W2S3Te (Cm)

The starting structure is that of WS2 (R3m), with 1/4 of the S replaced by Te in one ordered arrangement.

Structure relaxed by r2SCAN+D3(BJ) in our DFT code. Also run on that structure: the hybrid HSE06+D3(BJ) (our DFT code). Relaxed separately: rVV10 (our DFT code).

Computing times, on virtual CPUs of a shared AMD EPYC server
Method | k-points | One run
r2SCAN+D3(BJ) (our DFT code) | 8×5×8 | 74 s on 1 CPU
r2SCAN+D3(BJ) (VASP) | 8×5×8 | not given
rVV10 (our DFT code) | 8×5×8 | 49 s on 1 CPU
r2SCAN+D3(BJ)-ATM+SOC (our DFT code) | 8×5×8 | 1.7 min on 2 CPUs
r2SCAN-L (VASP) | 8×5×8 | not given
HISS (our DFT code) | 5×3×5 | 80 s on 1 CPU
HSE06+D3(BJ) (our DFT code) | 5×3×5 | 73 s on 1 CPU
One run is the wall time to compute the 6-atom cell from scratch, at fixed geometry with those k-points, plus any analysis of its bands, orbitals and charges, which differs between methods. Semilocal runs correct the energies, forces and stresses of HISS (our DFT code) and HSE06+D3(BJ) (our DFT code) for a coarse k-mesh, and a single run's time leaves them out.

Spin-orbit coupling is left out of the properties listed below, though the crystal holds Te and W. The formation energy's elemental references include the S8 molecule. The HSE06+D3(BJ) k-mesh is coarse, which can put its gap about 0.1 eV off.

The crystal is monoclinic (Cm). Its primitive cell in POSCAR format:
W2S3Te
1.0
0 3.2577 0
-0.7571 0 5.5559
6.614 -1.6288 0.0282
S Te W
3 1 2
Direct
0.8747 0.2976 0.7495
0.1104 0.3672 0.2209
0.3806 0.7945 0.7611
0.641 0.8762 0.2819
0.4939 0.4916 0.9877
0.9933 0.0042 0.9867

Band gap (eV): r2SCAN+D3(BJ) gives 0.95, HSE06+D3(BJ) gives 1.31, rVV10 gives 0.78
Formation energy (eV/atom): r2SCAN+D3(BJ) gives −0.742, rVV10 gives −0.642
Volume per atom (Å³): r2SCAN+D3(BJ) gives 19.96, rVV10 gives 20.69
Bulk modulus (GPa): rVV10 gives 53
Harmonic-mean electron mass (m_e): r2SCAN+D3(BJ) gives 0.504, HSE06+D3(BJ) gives 0.479, rVV10 gives 0.521

In r2SCAN+D3(BJ) the gap is indirect; the valence edge is mainly W d and S p; the conduction edge is mainly W d. The machine-learned potential MACE-MPA-0+D3(BJ) has no result, as it relaxes the crystal to another structure.

At 0 K, rVV10 finds no imaginary vibration at the zone centre.